Relaxed structures: TaNb2WP4

In TaNb2WP4, one Nb atom in 8 (site 2 of 2) was replaced by Ti or Hf. All runs used one cell of 32 atoms, in which the atoms and the lattice relaxed.

TaNb2WP4 (Pmm2), relaxed in r2SCAN:
{"group": "Pmm2", "cell": {"a": 3.301, "b": 3.32, "c": 11.299}, "sites": [["Nb", "1a", 0, 0, 0.753], ["Nb", "1d", 0.5, 0.5, 0.2448], ["P", "1a", 0, 0, 0.1635], ["P", "1b", 0, 0.5, 0.9213], ["P", "1c", 0.5, 0, 0.4153], ["P", "1d", 0.5, 0.5, 0.6675], ["Ta", "1b", 0, 0.5, 0.4993], ["W", "1c", 0.5, 0, 0.9993]]}

TaNb2WP4 (Pmm2), relaxed in PBEsol:
{"group": "Pmm2", "cell": {"a": 3.287, "b": 3.302, "c": 11.167}, "sites": [["Nb", "1a", 0, 0, 0.7526], ["Nb", "1d", 0.5, 0.5, 0.2447], ["P", "1a", 0, 0, 0.1645], ["P", "1b", 0, 0.5, 0.921], ["P", "1c", 0.5, 0, 0.4153], ["P", "1d", 0.5, 0.5, 0.6678], ["Ta", "1b", 0, 0.5, 0.4988], ["W", "1c", 0.5, 0, 0.9994]]}

TaNb2WP4 (Pmm2), relaxed in HSE06:
{"group": "Pmm2", "cell": {"a": 3.287, "b": 3.307, "c": 11.213}, "sites": [["Nb", "1a", 0, 0, 0.7532], ["Nb", "1d", 0.5, 0.5, 0.2443], ["P", "1a", 0, 0, 0.1637], ["P", "1b", 0, 0.5, 0.9213], ["P", "1c", 0.5, 0, 0.4149], ["P", "1d", 0.5, 0.5, 0.6683], ["Ta", "1b", 0, 0.5, 0.4993], ["W", "1c", 0.5, 0, 0.999]]}

Ti substituting for Nb (site 2 of 2) in TaNb2WP4 (Pmm2), 1 in 8, relaxed in r2SCAN:
{"group": "Fmm2", "cell": {"a": 6.635, "b": 13.179, "c": 22.595}, "sites": [["Nb", "4a", 0, 0, 0.7526], ["Nb", "8c", 0, 0.2499, 0.7529], ["Nb", "16e", 0.2499, 0.125, 0.4984], ["P", "4a", 0, 0, 0.0413], ["P", "4a", 0, 0, 0.5413], ["P", "8b", 0.25, 0.25, 0.1675], ["P", "8c", 0, 0.1249, 0.9141], ["P", "8c", 0, 0.125, 0.4141], ["P", "8c", 0, 0.25, 0.5413], ["P", "8d", 0.2481, 0, 0.1688], ["P", "16e", 0.2477, 0.1245, 0.2928], ["Ta", "8c", 0, 0.1244, 0.6258], ["Ta", "8c", 0, 0.1255, 0.1254], ["Ti", "4a", 0, 0, 0.2534], ["W", "8b", 0.25, 0.25, 0.3747], ["W", "8d", 0.2495, 0, 0.3748]]}

Ti substituting for Nb (site 2 of 2) in TaNb2WP4 (Pmm2), 1 in 8, relaxed in PBEsol:
{"group": "Fmm2", "cell": {"a": 6.6, "b": 13.123, "c": 22.326}, "sites": [["Nb", "4a", 0, 0, 0.7527], ["Nb", "8c", 0, 0.2496, 0.753], ["Nb", "16e", 0.25, 0.125, 0.4986], ["P", "4a", 0, 0, 0.0412], ["P", "4a", 0, 0, 0.5412], ["P", "8b", 0.25, 0.25, 0.1676], ["P", "8c", 0, 0.1249, 0.9142], ["P", "8c", 0, 0.125, 0.4142], ["P", "8c", 0, 0.2499, 0.5412], ["P", "8d", 0.2477, 0, 0.169], ["P", "16e", 0.2471, 0.1243, 0.2922], ["Ta", "8c", 0, 0.1244, 0.6261], ["Ta", "8c", 0, 0.1254, 0.1256], ["Ti", "4a", 0, 0, 0.2534], ["W", "8b", 0.25, 0.25, 0.3747], ["W", "8d", 0.2495, 0, 0.3748]]}

Ti substituting for Nb (site 2 of 2) in TaNb2WP4 (Pmm2), 1 in 8, relaxed in HSE06:
{"group": "Fmm2", "cell": {"a": 6.61, "b": 13.125, "c": 22.411}, "sites": [["Nb", "4a", 0, 0, 0.7472], ["Nb", "8c", 0, 0.2499, 0.7469], ["Nb", "16e", 0.2499, 0.125, 0.0017], ["P", "4a", 0, 0, 0.459], ["P", "4a", 0, 0, 0.9591], ["P", "8b", 0.25, 0.25, 0.3323], ["P", "8c", 0, 0.1248, 0.586], ["P", "8c", 0, 0.125, 0.086], ["P", "8c", 0, 0.25, 0.9591], ["P", "8d", 0.2479, 0, 0.3308], ["P", "16e", 0.2476, 0.1244, 0.2074], ["Ta", "8c", 0, 0.1244, 0.8742], ["Ta", "8c", 0, 0.1255, 0.3746], ["Ti", "4a", 0, 0, 0.2462], ["W", "8b", 0.25, 0.25, 0.1252], ["W", "8d", 0.2494, 0, 0.1251]]}

Hf substituting for Nb (site 2 of 2) in TaNb2WP4 (Pmm2), 1 in 8, relaxed in r2SCAN:
{"group": "Fmm2", "cell": {"a": 6.655, "b": 13.209, "c": 22.703}, "sites": [["Hf", "4a", 0, 0, 0.2528], ["Nb", "4a", 0, 0, 0.7521], ["Nb", "8c", 0, 0.2485, 0.2529], ["Nb", "16e", 0.2496, 0.125, 0.4983], ["P", "4a", 0, 0, 0.0411], ["P", "4a", 0, 0, 0.5408], ["P", "8b", 0.25, 0.25, 0.1673], ["P", "8c", 0, 0.1245, 0.4143], ["P", "8c", 0, 0.1249, 0.9148], ["P", "8c", 0, 0.2497, 0.0409], ["P", "8d", 0.2472, 0, 0.6666], ["P", "16e", 0.2457, 0.1265, 0.7941], ["Ta", "8c", 0, 0.1253, 0.6248], ["Ta", "8c", 0, 0.1259, 0.1248], ["W", "8b", 0.25, 0.25, 0.3758], ["W", "8d", 0.2491, 0, 0.8756]]}

Hf substituting for Nb (site 2 of 2) in TaNb2WP4 (Pmm2), 1 in 8, relaxed in PBEsol:
{"group": "Fmm2", "cell": {"a": 6.622, "b": 13.151, "c": 22.435}, "sites": [["Hf", "4a", 0, 0, 0.2529], ["Nb", "4a", 0, 0, 0.7522], ["Nb", "8c", 0, 0.2485, 0.253], ["Nb", "16e", 0.2496, 0.125, 0.4985], ["P", "4a", 0, 0, 0.0409], ["P", "4a", 0, 0, 0.5407], ["P", "8b", 0.25, 0.25, 0.1674], ["P", "8c", 0, 0.1244, 0.4144], ["P", "8c", 0, 0.125, 0.9149], ["P", "8c", 0, 0.2497, 0.0407], ["P", "8d", 0.2474, 0, 0.6666], ["P", "16e", 0.2457, 0.1264, 0.7936], ["Ta", "8c", 0, 0.1254, 0.625], ["Ta", "8c", 0, 0.1257, 0.125], ["W", "8b", 0.25, 0.25, 0.3758], ["W", "8d", 0.2489, 0, 0.8756]]}

Hf substituting for Nb (site 2 of 2) in TaNb2WP4 (Pmm2), 1 in 8, relaxed in HSE06:
{"group": "Fmm2", "cell": {"a": 6.631, "b": 13.158, "c": 22.539}, "sites": [["Hf", "4a", 0, 0, 0.2531], ["Nb", "4a", 0, 0, 0.7522], ["Nb", "8c", 0, 0.2482, 0.2532], ["Nb", "16e", 0.2495, 0.1249, 0.4982], ["P", "4a", 0, 0, 0.0408], ["P", "4a", 0, 0, 0.5404], ["P", "8b", 0.25, 0.25, 0.1675], ["P", "8c", 0, 0.1244, 0.4142], ["P", "8c", 0, 0.1248, 0.9148], ["P", "8c", 0, 0.2497, 0.0404], ["P", "8d", 0.2467, 0, 0.6667], ["P", "16e", 0.2449, 0.1267, 0.7941], ["Ta", "8c", 0, 0.1254, 0.6247], ["Ta", "8c", 0, 0.1259, 0.1248], ["W", "8b", 0.25, 0.25, 0.3761], ["W", "8d", 0.249, 0, 0.8757]]}
